Crystal record: TaPd6Ni2 (C2/m)

TaPd6Ni2 was built from TaPt6Ni2 (C2/m) by replacing Pt by Pd.

How was it computed?
We optimised the atoms and lattice with plane-wave r2SCAN in VASP, keeping the symmetry. For comparison we relaxed it with PBEsol (VASP) and the machine-learned potential MACE-MPA-0.

Computing times, on virtual CPUs of a shared Intel Xeon server
Method | k-points | One run
r2SCAN (VASP) | 10×10×4 | not given
r2SCAN (GPAW) | 10×10×4 | 18 min on 8 CPUs
PBEsol (VASP) | 10×10×4 | not given
MACE-MPA-0 | n/a | under 1 s on 1 CPU
One run is the wall time to compute the 9-atom cell from scratch, at fixed geometry with those k-points, plus any analysis of its bands, orbitals and charges, which differs between methods.

The properties listed below are for a state with no moment on Ni. The density of states is a broadened average over interpolated bands, and can be 20% or more from the value at the Fermi level itself.

Where are the atoms?
Monoclinic, C2/m (No. 12), with a = 8.611 Å, b = 3.856 Å, c = 8.116 Å, β = 108.3°
Ni 4i (0.661, 0, 0.215)
Ta 2a (0, 0, 0)
Pd 4i (0.001, 0, 0.325), 4i (0.332, 0, 0.444), 4i (0.334, 0, 0.111)

What does the calculation predict?
Method | Formation energy (eV/atom) | Volume per atom (Å³) | Density of states at E_F (states/eV per atom)
r2SCAN | −0.206 | 14.22 | 0.84
PBEsol | −0.232 | 13.88 | 0.92
MACE-MPA-0 | −0.215 | 14.59 | n/a

It has no band gap in r2SCAN, and the states at the Fermi level are mainly Pd d and Ni d.

What is known of its stability?
At 0 K, MACE-MPA-0 finds no imaginary vibration in a supercell of 72 atoms.